Relaxed structures: SnGeSeTe

Hydrostatic pressure was applied to SnGeSeTe. The atoms and the lattice relaxed at each pressure.

SnGeSeTe (R3m), relaxed in r2SCAN (our DFT code):
{"group": "R3m", "cell": {"a": 4.205, "c": 22.136}, "sites": [["Ge", "3a", 0, 0, 0.0308], ["Se", "3a", 0, 0, 0.2712], ["Sn", "3a", 0, 0, 0.5397], ["Te", "3a", 0, 0, 0.7633]]}

SnGeSeTe (R3m), relaxed in r2SCAN+SOC (VASP):
{"group": "R3m", "cell": {"a": 4.207, "c": 21.973}, "sites": [["Ge", "3a", 0, 0, 0.0117], ["Se", "3a", 0, 0, 0.7704], ["Sn", "3a", 0, 0, 0.5027], ["Te", "3a", 0, 0, 0.2782]]}

SnGeSeTe (R3m), at 0.5 GPa, relaxed in r2SCAN (our DFT code):
{"group": "R3m", "cell": {"a": 4.196, "c": 21.855}, "sites": [["Ge", "3a", 0, 0, 0.0301], ["Se", "3a", 0, 0, 0.2719], ["Sn", "3a", 0, 0, 0.5392], ["Te", "3a", 0, 0, 0.7637]]}

SnGeSeTe (R3m), at 0.5 GPa, relaxed in PBEsol (our DFT code):
{"group": "R3m", "cell": {"a": 4.169, "c": 20.787}, "sites": [["Ge", "3a", 0, 0, 0.0258], ["Se", "3a", 0, 0, 0.2766], ["Sn", "3a", 0, 0, 0.5366], ["Te", "3a", 0, 0, 0.766]]}

SnGeSeTe (R3m), at 0.5 GPa, relaxed in LDA (GPAW):
{"group": "R3m", "cell": {"a": 4.131, "c": 20.546}, "sites": [["Ge", "3a", 0, 0, 0.0165], ["Se", "3a", 0, 0, 0.7651], ["Sn", "3a", 0, 0, 0.5057], ["Te", "3a", 0, 0, 0.2757]]}

SnGeSeTe (R3m), at 0.5 GPa, relaxed in r2SCAN+SOC (VASP):
{"group": "R3m", "cell": {"a": 4.198, "c": 21.714}, "sites": [["Ge", "3a", 0, 0, 0.0123], ["Se", "3a", 0, 0, 0.7697], ["Sn", "3a", 0, 0, 0.5031], ["Te", "3a", 0, 0, 0.2778]]}

SnGeSeTe (R3m), at 1 GPa, relaxed in r2SCAN (our DFT code):
{"group": "R3m", "cell": {"a": 4.187, "c": 21.623}, "sites": [["Ge", "3a", 0, 0, 0.0124], ["Se", "3a", 0, 0, 0.7695], ["Sn", "3a", 0, 0, 0.5032], ["Te", "3a", 0, 0, 0.2778]]}

SnGeSeTe (R3m), at 1 GPa, relaxed in PBEsol (our DFT code):
{"group": "R3m", "cell": {"a": 4.158, "c": 20.677}, "sites": [["Ge", "3a", 0, 0, 0.0166], ["Se", "3a", 0, 0, 0.7649], ["Sn", "3a", 0, 0, 0.5057], ["Te", "3a", 0, 0, 0.2757]]}

SnGeSeTe (R3m), at 1 GPa, relaxed in LDA (GPAW):
{"group": "R3m", "cell": {"a": 4.121, "c": 20.45}, "sites": [["Ge", "3a", 0, 0, 0.0252], ["Se", "3a", 0, 0, 0.2772], ["Sn", "3a", 0, 0, 0.536], ["Te", "3a", 0, 0, 0.7665]]}

SnGeSeTe (R3m), at 1 GPa, relaxed in r2SCAN+SOC (VASP):
{"group": "R3m", "cell": {"a": 4.188, "c": 21.505}, "sites": [["Ge", "3a", 0, 0, 0.0129], ["Se", "3a", 0, 0, 0.7692], ["Sn", "3a", 0, 0, 0.5035], ["Te", "3a", 0, 0, 0.2774]]}

SnGeSeTe (R3m), at 1.5 GPa, relaxed in r2SCAN (our DFT code):
{"group": "R3m", "cell": {"a": 4.178, "c": 21.43}, "sites": [["Ge", "3a", 0, 0, 0.0129], ["Se", "3a", 0, 0, 0.769], ["Sn", "3a", 0, 0, 0.5036], ["Te", "3a", 0, 0, 0.2775]]}

SnGeSeTe (R3m), at 1.5 GPa, relaxed in PBEsol (our DFT code):
{"group": "R3m", "cell": {"a": 4.148, "c": 20.579}, "sites": [["Ge", "3a", 0, 0, 0.017], ["Se", "3a", 0, 0, 0.7645], ["Sn", "3a", 0, 0, 0.506], ["Te", "3a", 0, 0, 0.2755]]}

SnGeSeTe (R3m), at 1.5 GPa, relaxed in LDA (GPAW):
{"group": "R3m", "cell": {"a": 4.111, "c": 20.369}, "sites": [["Ge", "3a", 0, 0, 0.0249], ["Se", "3a", 0, 0, 0.2775], ["Sn", "3a", 0, 0, 0.5358], ["Te", "3a", 0, 0, 0.7667]]}

SnGeSeTe (R3m), at 1.5 GPa, relaxed in r2SCAN+SOC (VASP):
{"group": "R3m", "cell": {"a": 4.179, "c": 21.326}, "sites": [["Ge", "3a", 0, 0, 0.0286], ["Se", "3a", 0, 0, 0.2734], ["Sn", "3a", 0, 0, 0.5381], ["Te", "3a", 0, 0, 0.7649]]}
